Relaxed structures: CdSn4Se5

Biaxial strain was applied to CdSn4Se5 in the (001) plane. Positive strain is tensile. The atoms and the rest of the lattice relaxed, so that the only stress is the imposed one.

CdSn4Se5 (I4/m), relaxed in PBEsol (GPAW):
{"group": "I4/m", "cell": {"a": 9.295, "c": 5.908}, "sites": [["Cd", "2a", 0, 0, 0], ["Se", "2b", 0, 0, 0.5], ["Se", "8h", 0.0961, 0.2888, 0], ["Sn", "8h", 0.1024, 0.2971, 0.5]]}

CdSn4Se5 (I4/m), relaxed in rMS-RPBEl (VASP) (doubtful: the cells may differ in a second way, such as a distortion that only some of them made, so their differences needn't come from the stated change):
{"group": "I4/m", "cell": {"a": 9.453, "c": 6.007}, "sites": [["Cd", "2a", 0, 0, 0], ["Se", "2b", 0, 0, 0.5], ["Se", "8h", 0.097, 0.288, 0], ["Sn", "8h", 0.106, 0.2949, 0.5]]}

CdSn4Se5 (I4/m), -1.5% biaxial strain in the (001) plane, relaxed in PBEsol (GPAW):
{"group": "I4", "cell": {"a": 9.155, "c": 5.936}, "sites": [["Cd", "2a", 0, 0, 0.0108], ["Se", "2a", 0, 0, 0.5274], ["Se", "8c", 0.0963, 0.289, 0.0314], ["Sn", "8c", 0.1009, 0.2978, 0.5256]]}

CdSn4Se5 (I4/m), -1.5% biaxial strain in the (001) plane, relaxed in r2SCAN (VASP) (doubtful: the cells may differ in a second way, such as a distortion that only some of them made, so their differences needn't come from the stated change):
{"group": "I4", "cell": {"a": 9.285, "c": 6.097}, "sites": [["Cd", "2a", 0, 0, 0.9914], ["Se", "2a", 0, 0, 0.5351], ["Se", "8c", 0.0984, 0.2858, 0.0468], ["Sn", "8c", 0.1031, 0.2968, 0.513]]}

CdSn4Se5 (I4/m), -1.5% biaxial strain in the (001) plane, relaxed in rMS-RPBEl (VASP) (doubtful: the cells may differ in a second way, such as a distortion that only some of them made, so their differences needn't come from the stated change):
{"group": "I4", "cell": {"a": 9.312, "c": 6.094}, "sites": [["Cd", "2a", 0, 0, 0.9884], ["Se", "2a", 0, 0, 0.5328], ["Se", "8c", 0.0973, 0.2875, 0.044], ["Sn", "8c", 0.1035, 0.2967, 0.5171]]}

CdSn4Se5 (I4/m), -0.75% biaxial strain in the (001) plane, relaxed in PBEsol (GPAW):
{"group": "I4", "cell": {"a": 9.225, "c": 5.919}, "sites": [["Cd", "2a", 0, 0, 0.024], ["Se", "2a", 0, 0, 0.5268], ["Se", "8c", 0.0962, 0.289, 0.0274], ["Sn", "8c", 0.1016, 0.2974, 0.5264]]}

CdSn4Se5 (I4/m), -0.75% biaxial strain in the (001) plane, relaxed in r2SCAN (VASP) (doubtful: the cells may differ in a second way, such as a distortion that only some of them made, so their differences needn't come from the stated change):
{"group": "I4", "cell": {"a": 9.355, "c": 6.082}, "sites": [["Cd", "2a", 0, 0, 0.9944], ["Se", "2a", 0, 0, 0.5352], ["Se", "8c", 0.0987, 0.2852, 0.0462], ["Sn", "8c", 0.1043, 0.2962, 0.5129]]}

CdSn4Se5 (I4/m), +0.75% biaxial strain in the (001) plane, relaxed in PBEsol (GPAW):
{"group": "I4", "cell": {"a": 9.365, "c": 5.897}, "sites": [["Cd", "2a", 0, 0, 0.0264], ["Se", "2a", 0, 0, 0.5266], ["Se", "8c", 0.096, 0.2885, 0.0267], ["Sn", "8c", 0.1033, 0.2967, 0.5266]]}

CdSn4Se5 (I4/m), +1.5% biaxial strain in the (001) plane, relaxed in PBEsol (GPAW):
{"group": "I4", "cell": {"a": 9.434, "c": 5.886}, "sites": [["Cd", "2a", 0, 0, 0.0264], ["Se", "2a", 0, 0, 0.5266], ["Se", "8c", 0.096, 0.2881, 0.0266], ["Sn", "8c", 0.1044, 0.2963, 0.5266]]}

CdSn4Se5 (I4/m), +1.5% biaxial strain in the (001) plane, other dimensions held, relaxed in PBEsol (GPAW):
{"group": "I4", "cell": {"a": 9.434, "c": 5.907}, "sites": [["Cd", "2a", 0, 0, 0.0262], ["Se", "2a", 0, 0, 0.5267], ["Se", "8c", 0.0961, 0.2879, 0.0267], ["Sn", "8c", 0.1045, 0.2962, 0.5265]]}

CdSn4Se5 (I4/m), +1.5% biaxial strain in the (001) plane, other dimensions held, relaxed in rMS-RPBEl (VASP) (doubtful: the cells may differ in a second way, such as a distortion that only some of them made, so their differences needn't come from the stated change):
{"group": "I4", "cell": {"a": 9.596, "c": 6.05}, "sites": [["Cd", "2a", 0, 0, 0.0267], ["Se", "2a", 0, 0, 0.5257], ["Se", "8c", 0.098, 0.2857, 0.0262], ["Sn", "8c", 0.1076, 0.2938, 0.5272]]}
